Nb2VS3 (R32)

Nb2VS3 was built from NbS (P-6m2) by replacing 33.3% of the Nb by V in an ordered pattern.

How was it computed?
VASP relaxed the cell in r2SCAN, with PBE PAW potentials (S, V_sv, Nb_sv), a 500 eV cutoff, Gaussian smearing of 0.1 eV. That geometry also served for the hybrid HSE06 (VASP). A copy was also relaxed with PBEsol (VASP).

Computing times, on virtual CPUs of a shared AMD EPYC server
Method | k-points | One run
r2SCAN (VASP) | 9×9×9 | not given
PBEsol (VASP) | 9×9×9 | not given
SCAN (VASP) | 9×9×9 | not given
TM (VASP) | 9×9×9 | not given
HSE06 (VASP) | 8×8×8 | not given
PBEsol+DMFT (w2dynamics) | 10×10×10 | 16 min on 8 CPUs
One run is the wall time to compute the 6-atom cell from scratch, at fixed geometry with those k-points, plus any analysis of its bands, orbitals and charges, which differs between methods. HSE06 (VASP) takes its exact exchange from every second k-point along each axis. DMFT's k-points and times are for primitive cells, which can have fewer atoms, and one run covers its bands and all the iterations of its loop.

The formation energy's elemental references include the S8 molecule. HSE06 tends to make a metal's bands too wide and its moments too large, so a GGA is often nearer to measurement. The density of states is a broadened average over interpolated bands, and can be 20% or more from the value at the Fermi level itself.

Where are the atoms?
data_Nb2VS3
_symmetry_space_group_name_H-M 'R32'
_symmetry_Int_Tables_number 155
_cell_length_a 5.644
_cell_length_b 5.644
_cell_length_c 9.719
_cell_angle_alpha 90
_cell_angle_beta 90
_cell_angle_gamma 120
loop_
_atom_site_label
_atom_site_fract_x
_atom_site_fract_y
_atom_site_fract_z
S1 0 0.3418 0.5
V1 0 0 0
Nb1 0 0 0.3348

What does the calculation predict?
Property | Method and value
Formation energy (eV/atom) | r2SCAN gives −1.034, PBEsol gives −1.054
Volume per atom (Å³) | r2SCAN gives 14.89, PBEsol gives 14.46
Density of states within 0.4 eV of E_F (states/eV per atom) | r2SCAN gives 0.68, HSE06 gives 0.53, PBEsol gives 0.68

It has no band gap in r2SCAN, and the states at the Fermi level are mainly V d and Nb d. It has none in HSE06 either. Dynamical mean-field theory (PBEsol+DMFT in w2dynamics; U = 3 eV and J = 0.48 eV on Nb d; U = 4.9 eV and J = 0.64 eV on V d; a static U of 3 eV on S p) describes the paramagnet at 600 K. Such results depend on U and J, and some true Mott insulators stay metals. The paramagnet is a Fermi liquid. It has a mass enhancement of 1.4 and unscreened d moments of up to 0.8 μB.

What is known of its stability?
At 0 K, PBEsol in the program Quantum ESPRESSO finds no imaginary vibration at the zone centre. Its r2SCAN energy of mixing from NbS and VS in the P-6m2 structure is +20 meV/atom.